Computed properties of CeFeNiSi (Cmcm)

The starting structure is that of CeRh2Si (Cmcm), with Rh replaced by equal parts of Fe and Ni in one ordered arrangement.

The geometry is from PBE (VASP, 500 eV cutoff) under symmetry constraints. Values from the machine-learned potential PET-OMat-S follow a separate relaxation.

Computing times, on virtual CPUs of a shared server
Method | k-points | One run
PBE (VASP) | 10×10×10 | 4.1 min on 16 CPUs
PET-OMat-S | n/a | under 1 s on 1 CPU
One run is the wall time to compute the 8-atom cell from scratch, at fixed geometry with those k-points, plus any analysis of its bands, orbitals and charges, which differs between methods.

The density of states is a broadened average over interpolated bands, and can be 20% or more from the value at the Fermi level itself. The orbitals' densities at the program's own Fermi level add up to more than the PBE density of states. Two such values in three are over 10% too low, and some by half. The spins were started parallel, and another order may lie lower.

The crystal is orthorhombic (Cmcm). Its primitive cell in extended XYZ format, in Å:
8
Lattice="3.9786 0 0 0 0 3.9833 1.9893 -8.2384 0" pbc="T T T"
Si 3.979 -5.232 2.987
Si 1.989 -3.006 0.996
Fe 3.979 -4.107 0.996
Fe 1.989 -4.132 2.987
Ni 1.989 -0.665 0.996
Ni 3.979 -7.573 2.987
Ce 3.979 -1.792 2.987
Ce 1.989 -6.446 0.996

Property | PBE | PET-OMat-S
Formation energy (eV/atom) | −0.563 | −0.570
Spin moment per atom (μB) | 0.11 | n/a
Volume per atom (Å³) | 16.32 | 16.18
Bulk modulus (GPa) | n/a | 120
Density of states at E_F (states/eV per atom) | 1.36 | n/a

It has no band gap in PBE. In GPAW, PBE gives a density of states at E_F of 1.51 states/eV per atom.

At 0 K, PET-OMat-S finds no imaginary vibration in a supercell of 32 atoms.